Tetragonal CrTiCN from first principles

The starting structure is that of TiN (Fm-3m), with 1/2 of the Ti replaced by Cr and 1/2 of the N replaced by C in one ordered arrangement.

Method
We optimised the atoms and lattice with plane-wave PBEsol in our DFT code, keeping the symmetry. We then ran the hybrid HSE06 (our DFT code) on the result. For comparison we relaxed it with the machine-learned potential MACE-MPA-0.

Computing times, on virtual CPUs of a shared Intel Xeon (Granite Rapids) server
Method | k-points | One run
PBEsol (our DFT code) | 13×13×9 | 2 min on 1 CPU
LAK (VASP) | 13×13×9 | not given
HSE06 (our DFT code) | 7×7×5 | 77 s on 2 CPUs
MACE-MPA-0 | n/a | under 1 s on 1 CPU
One run is the wall time to compute the 4-atom cell from scratch, at fixed geometry with those k-points, plus any analysis of its bands, orbitals and charges, which differs between methods.

A machine-learned potential finds that this structure, once disturbed, distorts and gains at least 7 meV per atom. The formation energy's elemental references include diamond-cubic C. Bulk CrTiCN was computed with parallel spins. At its relaxed geometry under PBEsol, the lower of two antiparallel starts ends about 20 meV per magnetic atom higher, and no other order was tried.

Structure
data_CrTiCN
_symmetry_space_group_name_H-M 'P4/mmm'
_symmetry_Int_Tables_number 123
_cell_length_a 2.902
_cell_length_b 2.902
_cell_length_c 4.218
_cell_angle_alpha 90
_cell_angle_beta 90
_cell_angle_gamma 90
loop_
_atom_site_label
_atom_site_fract_x
_atom_site_fract_y
_atom_site_fract_z
C1 0 0 0.5
N1 0.5 0.5 0
Ti1 0 0 0
Cr1 0.5 0.5 0.5

Stability
At 0 K, PBEsol finds no imaginary vibration at the zone centre.

Properties
Property | PBEsol | HSE06 | MACE-MPA-0
Formation energy (eV/atom) | −0.837 | n/a | −0.864
Spin moment per atom (μB) | 0.30 | 0.64 | n/a
Volume per atom (Å³) | 8.88 | n/a | 8.79
Bulk modulus (GPa) | 262 | n/a | 254

It has no band gap in PBEsol, and the states at the Fermi level are mainly Cr d. All-electron LDA in the program FLEUR disagrees on the spin moment per atom, giving 0.00 μB.